Relaxed structures: Na2PbI4

In Na2PbI4, every Na atom was replaced by Li or K. Each began in the structure of Na2PbI4, and the atoms and the lattice relaxed within its symmetry.

Na2PbI4 (Imma), relaxed in PBEsol (VASP):
{"group": "Imma", "cell": {"a": 9.091, "b": 12.554, "c": 9.121}, "sites": [["I", "4e", 0, 0.25, 0.4801], ["I", "4e", 0, 0.25, 0.9966], ["I", "8g", 0.25, 0.0088, 0.75], ["Na", "4b", 0, 0, 0.5], ["Na", "4c", 0.25, 0.25, 0.25], ["Pb", "4a", 0, 0, 0]]}

Na2PbI4 (Imma), relaxed in BEEF-vdW (VASP):
{"group": "Imma", "cell": {"a": 9.349, "b": 12.881, "c": 9.413}, "sites": [["I", "4e", 0, 0.25, 0.0009], ["I", "4e", 0, 0.25, 0.476], ["I", "8g", 0.25, 0.0062, 0.75], ["Na", "4b", 0, 0, 0.5], ["Na", "4c", 0.25, 0.25, 0.25], ["Pb", "4a", 0, 0, 0]]}

Na2PbI4 (Imma), relaxed in HSE06 (VASP):
{"group": "Imma", "cell": {"a": 9.224, "b": 12.716, "c": 9.301}, "sites": [["I", "4e", 0, 0.25, 0.0008], ["I", "4e", 0, 0.25, 0.4758], ["I", "8g", 0.25, 0.0066, 0.75], ["Na", "4b", 0, 0, 0.5], ["Na", "4c", 0.25, 0.25, 0.25], ["Pb", "4a", 0, 0, 0]]}

Li2PbI4 (Imma), unstable to distortion according to a learned potential, relaxed in r2SCAN (GPAW):
{"group": "Imma", "cell": {"a": 8.89, "b": 12.446, "c": 9.163}, "sites": [["I", "4e", 0, 0.25, 0.0119], ["I", "4e", 0, 0.25, 0.4655], ["I", "8g", 0.25, 0.0033, 0.75], ["Li", "4b", 0, 0, 0.5], ["Li", "4c", 0.25, 0.25, 0.25], ["Pb", "4a", 0, 0, 0]]}

Li2PbI4 (Imma), unstable to distortion according to a learned potential, relaxed in HSE06 (VASP):
{"group": "Imma", "cell": {"a": 8.849, "b": 12.415, "c": 9.183}, "sites": [["I", "4e", 0, 0.25, 0.0153], ["I", "4e", 0, 0.25, 0.4624], ["I", "8g", 0.25, 0.0021, 0.75], ["Li", "4b", 0, 0, 0.5], ["Li", "4c", 0.25, 0.25, 0.25], ["Pb", "4a", 0, 0, 0]]}

K2PbI4 (Imma), unstable to distortion according to a learned potential, relaxed in BEEF-vdW (VASP):
{"group": "Imma", "cell": {"a": 9.93, "b": 13.488, "c": 9.735}, "sites": [["I", "4e", 0, 0.25, 0.4935], ["I", "4e", 0, 0.25, 0.9872], ["I", "8g", 0.25, 0.0129, 0.75], ["K", "4b", 0, 0, 0.5], ["K", "4c", 0.25, 0.25, 0.25], ["Pb", "4a", 0, 0, 0]]}

K2PbI4 (Imma), unstable to distortion according to a learned potential, relaxed in r2SCAN (GPAW):
{"group": "Imma", "cell": {"a": 9.694, "b": 13.215, "c": 9.502}, "sites": [["I", "4e", 0, 0.25, 0.4966], ["I", "4e", 0, 0.25, 0.9869], ["I", "8g", 0.25, 0.013, 0.75], ["K", "4b", 0, 0, 0.5], ["K", "4c", 0.25, 0.25, 0.25], ["Pb", "4a", 0, 0, 0]]}

K2PbI4 (Imma), unstable to distortion according to a learned potential, relaxed in HSE06 (VASP):
{"group": "Imma", "cell": {"a": 9.747, "b": 13.251, "c": 9.561}, "sites": [["I", "4e", 0, 0.25, 0.494], ["I", "4e", 0, 0.25, 0.9882], ["I", "8g", 0.25, 0.0125, 0.75], ["K", "4b", 0, 0, 0.5], ["K", "4c", 0.25, 0.25, 0.25], ["Pb", "4a", 0, 0, 0]]}
